Relaxed structures: Pd2TeSe3

Films of Pd2TeSe3 with (100) faces were cut to different thicknesses. Each has the bulk's composition, and bare surfaces. Indices refer to the conventional cell of the ordered crystal (P21). The in-plane lattice was held at the bulk's, and all atoms relaxed.

Pd2TeSe3 (P21), relaxed in PBE (VASP):
{"group": "P2_1", "cell": {"a": 6.06, "b": 5.863, "c": 8.74, "beta": 91.87}, "sites": [["Pd", "2a", 0.2418, 0.0163, 0.4992], ["Pd", "2a", 0.2499, 0.4892, 0.0031], ["Se", "2a", 0.1249, 0.8734, 0.9196], ["Se", "2a", 0.131, 0.3994, 0.5937], ["Se", "2a", 0.3762, 0.102, 0.0787], ["Te", "2a", 0.366, 0.6198, 0.3992]]}

The (100) surface of Pd2TeSe3 (P21), 6.1 Å film, relaxed in PBE (VASP):
12
Lattice="5.8644 0 0 0 8.7368 0 0 0 17.5676" pbc="T T F"
Te 0.803 5.485 6.42
Se 3.724 7.271 6.543
Pd 5.841 7.636 7.635
Pd 2.977 5.223 7.72
Se 2.144 8.713 7.745
Se 5.038 3.953 7.775
Pd 0.045 3.102 9.848
Se 2.106 4.373 9.792
Se 5.076 8.349 9.822
Pd 2.908 0.689 9.932
Se 0.791 1.054 11.024
Te 3.735 2.84 11.147

The (100) surface of Pd2TeSe3 (P21), 12.1 Å film, relaxed in PBE (VASP):
24
Lattice="5.8644 0 0 0 8.7368 0 0 0 23.6388" pbc="T T F"
Te 0.793 5.469 6.218
Se 3.739 7.405 6.403
Pd 3.042 5.199 7.356
Pd 0.039 7.677 7.41
Se 5.149 4.015 7.812
Se 2.221 8.669 7.905
Se 2.218 4.995 9.636
Se 5.117 7.666 9.716
Pd 5.843 4.21 10.195
Pd 2.862 8.382 10.286
Te 3.555 3.242 10.988
Se 0.61 0.385 11.053
Se 3.542 7.735 12.586
Te 0.622 4.878 12.651
Pd 2.91 3.91 13.444
Pd 5.794 8.474 13.353
Se 2.184 0.453 13.923
Se 5.15 3.124 14.002
Se 5.153 8.187 15.734
Se 2.217 4.105 15.826
Pd 2.971 0.443 16.228
Pd 0.11 2.921 16.283
Se 0.807 0.715 17.235
Te 3.725 2.651 17.42

The (100) surface of Pd2TeSe3 (P21), 18.2 Å film, relaxed in PBE (VASP):
36
Lattice="5.8644 0 0 0 8.7368 0 0 0 29.7099" pbc="T T F"
Te 0.826 5.535 6.261
Se 3.76 7.451 6.495
Pd 3.067 5.232 7.407
Pd 0.052 7.697 7.526
Se 5.167 3.988 7.737
Se 2.228 8.731 7.96
Se 2.241 4.827 9.647
Se 5.123 7.788 9.816
Pd 0.004 3.968 10.119
Pd 2.876 8.59 10.349
Te 3.588 3.012 10.931
Se 0.614 0.548 11.121
Te 0.623 4.672 12.548
Se 3.535 7.85 12.619
Pd 2.95 3.824 13.346
Pd 5.807 8.492 13.373
Se 2.195 0.394 14.171
Se 5.191 3.109 14.171
Se 2.259 4.805 15.539
Se 5.128 7.52 15.539
Pd 2.875 8.158 16.337
Pd 0.018 4.09 16.364
Se 0.602 0.064 17.091
Te 3.555 3.242 17.162
Se 3.546 7.366 18.588
Te 0.656 4.902 18.779
Pd 5.808 8.061 19.361
Pd 2.937 3.946 19.591
Se 2.19 0.126 19.894
Se 5.173 3.087 20.063
Se 5.161 7.92 21.75
Se 2.234 3.926 21.973
Pd 2.985 0.217 22.184
Pd 0.135 2.682 22.303
Se 0.828 0.463 23.215
Te 3.758 2.379 23.449
